Magnetic moments of Dy3NiAlS7 (P63)

The starting structure is Materials Project mp-1192418.

VASP relaxed the atoms and the lattice in PBE, with PBE PAW potentials (Al, S, Ni_pv, Dy_3), a 520 eV cutoff, Gaussian smearing of 0.05 eV and 3×3×4 k-points along the computed cell's own vectors. The spins are collinear and spin–orbit coupling is left out, so no moment has an orbital part. An atom's moment is the part within a sphere round it, so the atoms' moments needn't add up to the cell's. In a test, such moments on V to Ni lay typically 0.2 to 0.4 μB from measured ordered moments. In a test, a search of spin orders like the one below ended with antiparallel spins for three in four known antiferromagnets, and with parallel ones for seven in eight ferromagnets.

Computing times, on virtual CPUs of a shared server
Method | k-points | Work | Runs | Total CPU time
PBE (VASP) | 3×3×4 | 1 cell of 24 atoms, relaxed | 6 | 2.2 h
A total includes any relaxation, mostly from another method's geometry, and further runs for band edges, spin states, other properties or references, whose cells and meshes can differ.

The 4f electrons of Dy are frozen in the core, as in Dy³⁺, so no computed moment includes theirs. By Hund's rules the free ion has 10 μB, from spin and orbit together, and a crystal's field can lower that. The PBE formation energy is against the pure elements, each relaxed by the same method. It includes the fitted corrections of Wang et al. (2021) that the Materials Project uses: −0.503 eV for each S. In a test on known compounds, such values lay typically 0.05 eV per atom from measured enthalpies, and over 0.18 in one case of ten. It doesn't show whether the crystal is stable against other compounds.

Net spin moment of the 24-atom cell, without the 4f electrons of Dy: PBE gives 0.00 μB
Formation energy: PBE gives −1.852 eV/atom
Volume: PBE gives 20.25 Å³ per atom

In PBE the state given has antiparallel spins that cancel, and a gap at the computed k-points. Its spins started with sizes of 3 μB on Ni. The crystal was first relaxed from a start with parallel spins, and one other pattern of signs was then tried at that geometry. That lay 51 meV per atom of Ni below the first state, so it was relaxed in its turn and is the one given. The first had parallel spins, with a net moment of 4.00 μB for this cell. An order that wasn't tried may lie lower. The relaxation kept the symmetry of the atoms and their starting spins. Any distortions of under 0.02 Å were then averaged out.

The crystal is hexagonal (P63). Its 24-atom cell in fractional coordinates:
a, b, c = 9.541, 9.541, 6.164 Å; α, β, γ = 90°, 90°, 120°
Al 0.3333 0.6667 0.6527
Al 0.6667 0.3333 0.1527
S 0.1004 0.231 0.8226
S 0.1307 0.8996 0.8226
S 0.769 0.8693 0.8226
S 0.8996 0.769 0.3226
S 0.8693 0.1004 0.3226
S 0.231 0.1307 0.3226
S 0.433 0.5212 0.4988
S 0.0883 0.567 0.4988
S 0.4788 0.9117 0.4988
S 0.567 0.4788 0.9988
S 0.9117 0.433 0.9988
S 0.5212 0.0883 0.9988
S 0.3333 0.6667 0.0162
S 0.6667 0.3333 0.5162
Ni 0 0 0.0645
Ni 0 0 0.5645
Dy 0.1563 0.3757 0.2284
Dy 0.2194 0.8437 0.2284
Dy 0.6243 0.7806 0.2284
Dy 0.8437 0.6243 0.7284
Dy 0.7806 0.1563 0.7284
Dy 0.3757 0.2194 0.7284

Spin moments in μB, without the 4f electrons of Dy, in the same order of atoms:
PBE: 0.00 0.00 0.03 0.03 0.03 −0.03 −0.03 −0.03 0.01 0.01 0.01 −0.01 −0.01 −0.01 0.00 0.00 1.12 −1.12 −0.02 −0.02 −0.02 0.02 0.02 0.02